Relaxed structures: CaPd2P2

One point defect at a time was put into CaPd2P2: Ca vacancy; P-on-Pd antisite (site 2 of 2); B interstitial. The perfect cell has 30 atoms. Its lattice was held, and the atoms relaxed.

A neutral Ca vacancy in CaPd2P2 (P2/m), 30-atom cell, relaxed in r2SCAN:
{"group": "C2/m", "cell": {"a": 12.948, "b": 8.209, "c": 10.821, "beta": 118.37}, "sites": [["Ca", "2b", 0, 0.5, 0], ["Ca", "4i", 0.167, 0, 0.6663], ["Ca", "4i", 0.1686, 0.5, 0.6696], ["P", "8j", 0.0369, 0.2504, 0.4261], ["P", "8j", 0.1278, 0.2471, 0.2373], ["P", "8j", 0.2013, 0.2471, 0.0908], ["Pd", "4f", 0.25, 0.25, 0.5], ["Pd", "4i", 0.083, 0, 0.3327], ["Pd", "4i", 0.0848, 0.5, 0.332], ["Pd", "4i", 0.2498, 0.5, 0.0028], ["Pd", "8j", 0.0844, 0.2499, 0.8324]]}

A neutral Ca vacancy in CaPd2P2 (P2/m), 30-atom cell, relaxed in PBEsol:
{"group": "C2/m", "cell": {"a": 12.851, "b": 8.146, "c": 10.736, "beta": 118.37}, "sites": [["Ca", "2b", 0, 0.5, 0], ["Ca", "4i", 0.1669, 0, 0.6662], ["Ca", "4i", 0.1682, 0.5, 0.6689], ["P", "8j", 0.0372, 0.2505, 0.4255], ["P", "8j", 0.1273, 0.2469, 0.238], ["P", "8j", 0.2015, 0.2467, 0.0901], ["Pd", "4f", 0.25, 0.25, 0.5], ["Pd", "4i", 0.083, 0, 0.3331], ["Pd", "4i", 0.0845, 0.5, 0.3319], ["Pd", "4i", 0.2494, 0.5, 0.0027], ["Pd", "8j", 0.0845, 0.25, 0.8323]]}

A neutral P-on-Pd antisite (site 2 of 2) in CaPd2P2 (P2/m), 30-atom cell, relaxed in r2SCAN:
{"group": "C2/m", "cell": {"a": 12.948, "b": 8.209, "c": 10.821, "beta": 118.37}, "sites": [["Ca", "4i", 0.0791, 0.5, 0.8263], ["Ca", "4i", 0.083, 0, 0.8367], ["Ca", "4i", 0.2414, 0.5, 0.499], ["P", "2d", 0, 0.5, 0.5], ["P", "8j", 0.05, 0.2382, 0.4025], ["P", "8j", 0.1228, 0.2463, 0.2591], ["P", "8j", 0.2143, 0.2514, 0.0733], ["Pd", "2c", 0, 0, 0.5], ["Pd", "4g", 0, 0.252, 0], ["Pd", "4i", 0.1691, 0.5, 0.1684], ["Pd", "4i", 0.1702, 0, 0.1628], ["Pd", "8j", 0.1628, 0.2503, 0.6639]]}

A neutral P-on-Pd antisite (site 2 of 2) in CaPd2P2 (P2/m), 30-atom cell, relaxed in PBEsol:
{"group": "C2/m", "cell": {"a": 12.851, "b": 8.146, "c": 10.736, "beta": 118.37}, "sites": [["Ca", "4i", 0.0787, 0.5, 0.8273], ["Ca", "4i", 0.0823, 0, 0.8359], ["Ca", "4i", 0.2426, 0.5, 0.4988], ["P", "2d", 0, 0.5, 0.5], ["P", "8j", 0.0496, 0.24, 0.4036], ["P", "8j", 0.1235, 0.2463, 0.2586], ["P", "8j", 0.214, 0.2516, 0.074], ["Pd", "2c", 0, 0, 0.5], ["Pd", "4g", 0, 0.2518, 0], ["Pd", "4i", 0.1696, 0.5, 0.1687], ["Pd", "4i", 0.1705, 0, 0.1627], ["Pd", "8j", 0.1622, 0.2516, 0.6639]]}

A neutral B interstitial in CaPd2P2 (P2/m), 30-atom cell, relaxed in r2SCAN:
31
Lattice="-4.1048 4.1044 5.0066 -4.1048 -4.1044 5.0066 8.2084 4.1044 5.0057" pbc="T T T"
Pd 4.048 2.033 2.487
P -2.058 -1.962 3.925
P -2.276 2.314 3.89
P 1.993 1.959 3.987
Ca 0.19 -0.245 4.716
Ca -4.068 0.105 5.017
Ca -0.064 4.073 5.035
B -2.593 2.596 5.807
P -2.135 -2.083 6.147
P -1.33 1.323 6.114
P 2.073 2.096 6.173
Pd -4.115 2.11 7.288
Pd -2.094 4.073 7.329
Pd 2.004 0.067 7.476
Pd 4.109 2.167 7.495
Pd 2.061 4.19 7.503
Pd 6.077 4.239 7.536
Pd -4.219 -1.995 7.571
Pd -2.124 -0.122 7.712
Pd 0.083 2.136 7.732
P -2.036 1.979 8.848
P 1.996 6.245 8.887
P 2.104 2.189 8.984
Ca 3.949 0.197 9.929
Ca -0.006 0.04 10.037
Ca -0.015 4.188 10.028
P -2.099 2.071 11.066
P 2.042 6.298 11.087
P 2.025 2.182 11.158
Pd -0.066 2.185 12.423
Pd 2.012 4.25 12.467

A neutral B interstitial in CaPd2P2 (P2/m), 30-atom cell, relaxed in PBEsol:
31
Lattice="-4.074 4.0728 4.9688 -4.074 -4.0728 4.9688 8.1439 4.0728 4.9655" pbc="T T T"
Pd -0.11 2.079 2.559
P -2.033 -1.949 3.874
P 1.979 1.935 3.932
P -2.249 2.283 3.863
Ca 0.191 -0.244 4.698
Ca -4.042 0.099 4.98
Ca -0.071 4.049 4.997
B -2.588 2.593 5.772
P -2.122 -2.056 6.107
P -1.323 1.314 6.052
P 2.045 2.083 6.124
Pd -4.079 2.086 7.26
Pd -2.072 4.043 7.296
Pd -0.057 -2.045 7.436
Pd 1.984 0.07 7.42
Pd 4.077 2.143 7.433
Pd 2.047 4.158 7.444
Pd 6.033 4.197 7.485
Pd -2.132 -0.113 7.651
Pd 0.077 2.14 7.667
P -2.029 1.977 8.762
P 1.984 6.197 8.805
P 2.094 2.159 8.894
Ca 3.92 0.195 9.853
Ca -0.014 4.157 9.949
Ca -0.012 0.04 9.954
P -2.087 2.062 10.991
P 2.024 6.251 11.012
P 2.01 2.151 11.076
Pd -0.067 2.164 12.327
Pd 2 4.209 12.363
